Crystal record: Be2Zn3SSe4 (Imm2)

Be2Zn3SSe4 was modelled from Mg2Cd3SSe4 (Imm2; itself made from CdSe by substitution) by replacing Mg by Be, then replacing Cd by Zn.

Method
We optimised the atoms and lattice with plane-wave HSE06 in VASP, keeping the symmetry. For comparison we relaxed it with r2SCAN (VASP) and the machine-learned potential PET-OMat-S.

Computing times, on virtual CPUs of a shared Intel Xeon server
Method | k-points | One run
HSE06 (VASP) | 3×3×3 | 4.1 min on 6 CPUs
r2SCAN (VASP) | 6×6×6 | 4 min on 4 CPUs
mBEEF (VASP) | 6×6×6 | 7.4 min on 2 CPUs
HSEsol (VASP) | 3×3×3 | 2 min on 8 CPUs
PET-OMat-S | n/a | under 1 s on 1 CPU
One run is the wall time to compute the 10-atom cell from scratch, at fixed geometry with those k-points, plus any analysis of its bands, orbitals and charges, which differs between methods. Semilocal runs correct the energies, forces and stresses of HSE06 (VASP) for a coarse k-mesh, and a single run's time leaves them out.

The formation energy's elemental references include the S8 molecule. The HSE06 k-mesh is coarse, which can put its gap about 0.1 eV off.

Structure
{"space_group": "Imm2 (No. 44)", "abc_angstrom": [3.823, 19.217, 5.423], "angles": [90, 90, 90], "sites": [["Be", "4d", 0, 0.2957, 0.0097], ["S", "2a", 0, 0, 0.2307], ["Se", "4d", 0, 0.3936, 0.2277], ["Se", "4d", 0, 0.2069, 0.2777], ["Zn", "4d", 0, 0.104, 0.0055], ["Zn", "2b", 0.5, 0, 0.4782]]}

Properties
Property | HSE06 | r2SCAN | PET-OMat-S
Band gap (eV) | 3.37 | 2.87 | n/a
Formation energy (eV/atom) | −0.895 | −0.896 | −0.754
Volume per atom (Å³) | 19.92 | 19.79 | 20.30
Bulk modulus (GPa) | n/a | n/a | 65
Harmonic-mean electron mass (m_e) | n/a | 0.199 | n/a
Harmonic-mean hole mass (m_e) | n/a | 0.41 | n/a

In HSE06 the gap is direct; the valence edge is mainly Se p; the conduction edge is mainly Zn s and Se s. Local-orbital LDA in the program GPAW disagrees on the band gap, giving 2.01 eV.

Stability
At 0 K, PET-OMat-S finds no imaginary vibration in a supercell of 80 atoms.